Relaxed structures: Ba4CaZr5O15

A uniaxial stress strained Ba4CaZr5O15 along [001]. Positive strain is tensile. The atoms and the rest of the lattice relaxed, so that the only stress is the imposed one.

Ba4CaZr5O15 (Cmmm), unstable to distortion according to a learned potential, relaxed in PBE:
{"group": "Cmmm", "cell": {"a": 5.959, "b": 29.722, "c": 4.21}, "sites": [["Ba", "4j", 0, 0.0988, 0.5], ["Ba", "4j", 0, 0.3001, 0.5], ["Ca", "2c", 0, 0.5, 0.5], ["O", "2d", 0, 0, 0.5], ["O", "4e", 0.25, 0.25, 0], ["O", "4j", 0, 0.1998, 0.5], ["O", "4j", 0, 0.4044, 0.5], ["O", "8p", 0.2473, 0.4513, 0], ["O", "8p", 0.2493, 0.3507, 0], ["Zr", "2a", 0, 0, 0], ["Zr", "4i", 0, 0.1995, 0], ["Zr", "4i", 0, 0.4018, 0]]}

Ba4CaZr5O15 (Cmmm), -2% uniaxial strain along [001], relaxed in PBE:
{"group": "Cmmm", "cell": {"a": 5.985, "b": 29.851, "c": 4.125}, "sites": [["Ba", "4j", 0, 0.0988, 0.5], ["Ba", "4j", 0, 0.3001, 0.5], ["Ca", "2c", 0, 0.5, 0.5], ["O", "2d", 0, 0, 0.5], ["O", "4e", 0.25, 0.25, 0], ["O", "4j", 0, 0.1998, 0.5], ["O", "4j", 0, 0.4044, 0.5], ["O", "8p", 0.2467, 0.4514, 0], ["O", "8p", 0.2494, 0.3508, 0], ["Zr", "2a", 0, 0, 0], ["Zr", "4i", 0, 0.1995, 0], ["Zr", "4i", 0, 0.4018, 0]]}

Ba4CaZr5O15 (Cmmm), -1% uniaxial strain along [001], relaxed in PBE:
{"group": "Cmmm", "cell": {"a": 5.972, "b": 29.786, "c": 4.167}, "sites": [["Ba", "4j", 0, 0.0988, 0.5], ["Ba", "4j", 0, 0.3002, 0.5], ["Ca", "2c", 0, 0.5, 0.5], ["O", "2d", 0, 0, 0.5], ["O", "4e", 0.25, 0.25, 0], ["O", "4j", 0, 0.1998, 0.5], ["O", "4j", 0, 0.4044, 0.5], ["O", "8p", 0.247, 0.4513, 0], ["O", "8p", 0.2493, 0.3508, 0], ["Zr", "2a", 0, 0, 0], ["Zr", "4i", 0, 0.1995, 0], ["Zr", "4i", 0, 0.4018, 0]]}

Ba4CaZr5O15 (Cmmm), +1% uniaxial strain along [001], relaxed in PBE:
{"group": "Cmmm", "cell": {"a": 5.948, "b": 29.659, "c": 4.252}, "sites": [["Ba", "4j", 0, 0.0988, 0.5], ["Ba", "4j", 0, 0.3001, 0.5], ["Ca", "2c", 0, 0.5, 0.5], ["O", "2d", 0, 0, 0.5], ["O", "4e", 0.25, 0.25, 0], ["O", "4j", 0, 0.1998, 0.5], ["O", "4j", 0, 0.4045, 0.5], ["O", "8p", 0.2476, 0.4512, 0], ["O", "8p", 0.2492, 0.3507, 0], ["Zr", "2a", 0, 0, 0], ["Zr", "4i", 0, 0.1995, 0], ["Zr", "4i", 0, 0.4018, 0]]}

Ba4CaZr5O15 (Cmmm), +2% uniaxial strain along [001], relaxed in PBE:
{"group": "Cmmm", "cell": {"a": 5.936, "b": 29.598, "c": 4.294}, "sites": [["Ba", "4j", 0, 0.0988, 0.5], ["Ba", "4j", 0, 0.3001, 0.5], ["Ca", "2c", 0, 0.5, 0.5], ["O", "2d", 0, 0, 0.5], ["O", "4e", 0.25, 0.25, 0], ["O", "4j", 0, 0.1998, 0.5], ["O", "4j", 0, 0.4046, 0.5], ["O", "8p", 0.2479, 0.4511, 0], ["O", "8p", 0.2491, 0.3507, 0], ["Zr", "2a", 0, 0, 0], ["Zr", "4i", 0, 0.1995, 0], ["Zr", "4i", 0, 0.4018, 0]]}

Ba4CaZr5O15 (Cmmm), +2% uniaxial strain along [001], other dimensions held, relaxed in PBE:
{"group": "Cmmm", "cell": {"a": 5.959, "b": 29.722, "c": 4.294}, "sites": [["Ba", "4j", 0, 0.0988, 0.5], ["Ba", "4j", 0, 0.3001, 0.5], ["Ca", "2c", 0, 0.5, 0.5], ["O", "2d", 0, 0, 0.5], ["O", "4e", 0.25, 0.25, 0], ["O", "4j", 0, 0.1998, 0.5], ["O", "4j", 0, 0.4045, 0.5], ["O", "8p", 0.2479, 0.4511, 0], ["O", "8p", 0.2492, 0.3507, 0], ["Zr", "2a", 0, 0, 0], ["Zr", "4i", 0, 0.1995, 0], ["Zr", "4i", 0, 0.4018, 0]]}
